Relaxed structures: Pb2SbNbO6

In Pb2SbNbO6, every Pb atom was replaced by Sr, Sn or Ba. Each began in the structure of Pb2SbNbO6, and the atoms and the lattice relaxed within its symmetry.

Pb2SbNbO6 (Pmm2), unstable to distortion according to a learned potential, relaxed in rev-vdW-DF2 (VASP):
{"group": "Pmm2", "cell": {"a": 3.967, "b": 8.024, "c": 5.113}, "sites": [["Nb", "1c", 0.5, 0, 0.4085], ["O", "1a", 0, 0, 0.4978], ["O", "1b", 0, 0.5, 0.5523], ["O", "1c", 0.5, 0, 0.0561], ["O", "1d", 0.5, 0.5, 0.9708], ["O", "2h", 0.5, 0.2293, 0.5373], ["Pb", "2g", 0, 0.269, 0.84], ["Sb", "1d", 0.5, 0.5, 0.3794]]}

Ba2SbNbO6 (Pmm2), held on the lattice of Pb2SbNbO6, relaxed in rev-vdW-DF2 (VASP):
{"group": "Pmm2", "cell": {"a": 3.967, "b": 8.024, "c": 5.11}, "sites": [["Ba", "2g", 0, 0.2561, 0.883], ["Nb", "1c", 0.5, 0, 0.3905], ["O", "1a", 0, 0, 0.4469], ["O", "1b", 0, 0.5, 0.5419], ["O", "1c", 0.5, 0, 0.0262], ["O", "1d", 0.5, 0.5, 0.9903], ["O", "2h", 0.5, 0.2208, 0.5263], ["Sb", "1d", 0.5, 0.5, 0.405]]}
